Orthorhombic SrGa2Zn2 from first principles

SrGa2Zn2 was modelled from SrGa2Al2 (Imm2; itself made from SrAl4 by substitution) by replacing Al by Zn.

We optimised the atoms and lattice with plane-wave PBE in VASP, keeping the symmetry. For comparison we relaxed it with the machine-learned potential PET-MAD-S 1.6.

Computing times, on virtual CPUs of a shared server
Method | k-points | One run
PBE (VASP) | 8×8×8 | 5.1 min on 1 CPU
PET-MAD-S 1.6 | n/a | under 1 s on 1 CPU
One run is the wall time to compute the 5-atom cell from scratch, at fixed geometry with those k-points, plus any analysis of its bands, orbitals and charges, which differs between methods.

The density of states is a broadened average over interpolated bands, and can be 20% or more from the value at the Fermi level itself.

The crystal is orthorhombic (Imm2). Its primitive cell in fractional coordinates:
a, b, c = 4.33, 4.367, 6.326 Å; α, β, γ = 110.19°, 69.99°, 90°
Zn 0.7498 0.7502 0.5004
Zn 0.3832 0.6168 0.2336
Ga 0.2521 0.2479 0.4957
Ga 0.6152 0.3848 0.7695
Sr 0.9996 0.0004 0.0007

Method | Formation energy (eV/atom) | Volume per atom (Å³) | Bulk modulus (GPa) | Density of states at E_F (states/eV per atom)
PBE | −0.352 | 20.91 | n/a | 0.35
PET-MAD-S 1.6 | −0.419 | 20.05 | 56 | n/a

It has no band gap in PBE, and the states at the Fermi level are mainly Ga p and Zn p.

At 0 K, PET-MAD-S 1.6 finds no imaginary vibration in a supercell of 40 atoms.